Computed properties of BaPbV2O6 (P-6m2)

This crystal was derived from BaCaMn2O6 (P-6m2; itself made from BaMnO3 by substitution) by replacing Mn by V, then replacing Ca by Pb.

We optimised the atoms and lattice with plane-wave PBE in Quantum ESPRESSO, keeping the symmetry. We then ran r2SCAN (VASP) on the result. For comparison we relaxed it with the machine-learned potential PET-OMat-S.

Computing times, on virtual CPUs of a shared server
Method | k-points | One run
PBE (Quantum ESPRESSO) | 7×7×7 | 95 s on 4 CPUs
r2SCAN (VASP) | 7×7×7 | not given
PET-OMat-S | n/a | under 1 s on 1 CPU
One run is the wall time to compute the 10-atom cell from scratch, at fixed geometry with those k-points, plus any analysis of its bands, orbitals and charges, which differs between methods.

A machine-learned potential finds that this structure, once disturbed, distorts and gains at least 45 meV per atom. Spin-orbit coupling is left out of the properties listed below, though the crystal holds Pb.

The crystal is hexagonal (P-6m2). Its primitive cell in POSCAR format:
BaPbV2O6
1.0
5.782 0 0
-2.891 5.0074 0
0 0 4.6936
O Pb V Ba
6 1 2 1
Direct
0.8437 0.6875 0.5
0.1529 0.8471 0
0.6942 0.8471 0
0.3125 0.1563 0.5
0.1529 0.3058 0
0.8437 0.1563 0.5
0.6667 0.3333 0
0 0 0.2603
0 0 0.7397
0.3333 0.6667 0.5

Property | Method and value
Band gap (eV) | PBE gives 0.10, r2SCAN gives 0.37
Formation energy (eV/atom) | PBE gives −2.187
Volume per atom (Å³) | PBE gives 13.59, PET-OMat-S gives 14.00

The PBE gap is so narrow that the bands may be crossed or inverted.

At 0 K, PET-OMat-S finds it unstable, with imaginary vibration at the zone centre (down to 123i cm⁻¹).